Nb4Te7Se (Cm)

Nb4Te7Se was modelled from WSe2 (P63/mmc) by replacing 87.5% of the Se by Te in an ordered pattern, then replacing W by Nb.

Method
r2SCAN+rVV10: meta-GGA DFT (VASP), gave the structure
rev-vdW-DF2: plane-wave DFT (VASP), relaxed for itself
TPSS: meta-GGA DFT (VASP), at the r2SCAN+rVV10 geometry

Computing times, on virtual CPUs of a shared Intel Xeon server
Method | k-points | One run
r2SCAN+rVV10 (VASP) | 9×5×9 | 5.2 min on 16 CPUs
rev-vdW-DF2 (VASP) | 9×5×9 | 3.4 min on 12 CPUs
TPSS (VASP) | 9×5×9 | 12 min on 8 CPUs
One run is the wall time to compute the 12-atom cell from scratch, at fixed geometry with those k-points, plus any analysis of its bands, orbitals and charges, which differs between methods.

The density of states is a broadened average over interpolated bands, and can be 20% or more from the value at the Fermi level itself.

Structure
The crystal is monoclinic (Cm). Its primitive cell in fractional coordinates:
a, b, c = 3.66, 6.35, 14.363 Å; α, β, γ = 102.43°, 97.32°, 90°
Te 0.5642 0.8957 0.1285
Te 0.0585 0.3865 0.1169
Te 0.31 0.9832 0.62
Te 0.8064 0.4822 0.6128
Te 0.691 0.0184 0.3821
Te 0.4381 0.1075 0.8762
Te 0.9417 0.6148 0.8834
Se 0.1857 0.5073 0.3714
Nb 0.1279 0.7685 0.2558
Nb 0.6281 0.3081 0.2561
Nb 0.8743 0.2274 0.7485
Nb 0.3741 0.7004 0.7483

Properties
Property | Method and value
Formation energy (eV/atom) | r2SCAN+rVV10 gives −0.581, rev-vdW-DF2 gives −0.485
Volume per atom (Å³) | r2SCAN+rVV10 gives 26.94, rev-vdW-DF2 gives 26.28
Density of states within 0.4 eV of E_F (states/eV per atom) | r2SCAN+rVV10 gives 0.69, rev-vdW-DF2 gives 0.80, TPSS gives 0.77

It has no band gap in r2SCAN+rVV10, and the states at the Fermi level are mainly Nb d.